Computed properties of Cu2NI (P-6m2)

The starting structure is that of CuS (P6_3/mmc), with S replaced by equal parts of N and I in one ordered arrangement.

The geometry is from PBEsol (VASP, 520 eV cutoff) under symmetry constraints. Values from the machine-learned potential SevenNet-0 follow a separate relaxation.

Computing times, on virtual CPUs of a shared Intel Xeon server
Method | k-points | One run
PBEsol (VASP) | 10×10×2 | 5.7 min on 2 CPUs
SevenNet-0 | n/a | under 1 s on 1 CPU
One run is the wall time to compute the 12-atom cell from scratch, at fixed geometry with those k-points, plus any analysis of its bands, orbitals and charges, which differs between methods.

A machine-learned potential finds that this structure, once disturbed, distorts and gains at least 370 meV per atom. The formation energy's elemental references include the I2 molecule. The density of states is a broadened average over interpolated bands, and can be 20% or more from the value at the Fermi level itself.

The crystal is hexagonal, P-6m2 (No. 187), with a = 3.819 Å, c = 16.868 Å. Its sites are N 2g (0, 0, 0.1837), 1f (2/3, 1/3, 1/2); Cu 2h (1/3, 2/3, 0.1699), 2i (2/3, 1/3, 0.3926), 1e (2/3, 1/3, 0), 1d (1/3, 2/3, 1/2); I 2g (0, 0, 0.3076), 1c (1/3, 2/3, 0).

Formation energy (eV/atom): PBEsol gives 0.750, SevenNet-0 gives 0.787
Volume per atom (Å³): PBEsol gives 17.76, SevenNet-0 gives 19.79
Density of states within 0.4 eV of E_F (states/eV per atom): PBEsol gives 0.41

It has no band gap in PBEsol, and the states at the Fermi level are mainly Cu d and N p.

At 0 K, SevenNet-0 finds it unstable, with imaginary vibration at the zone centre (down to 208i cm⁻¹). In PBEsol it is unstable against its elements.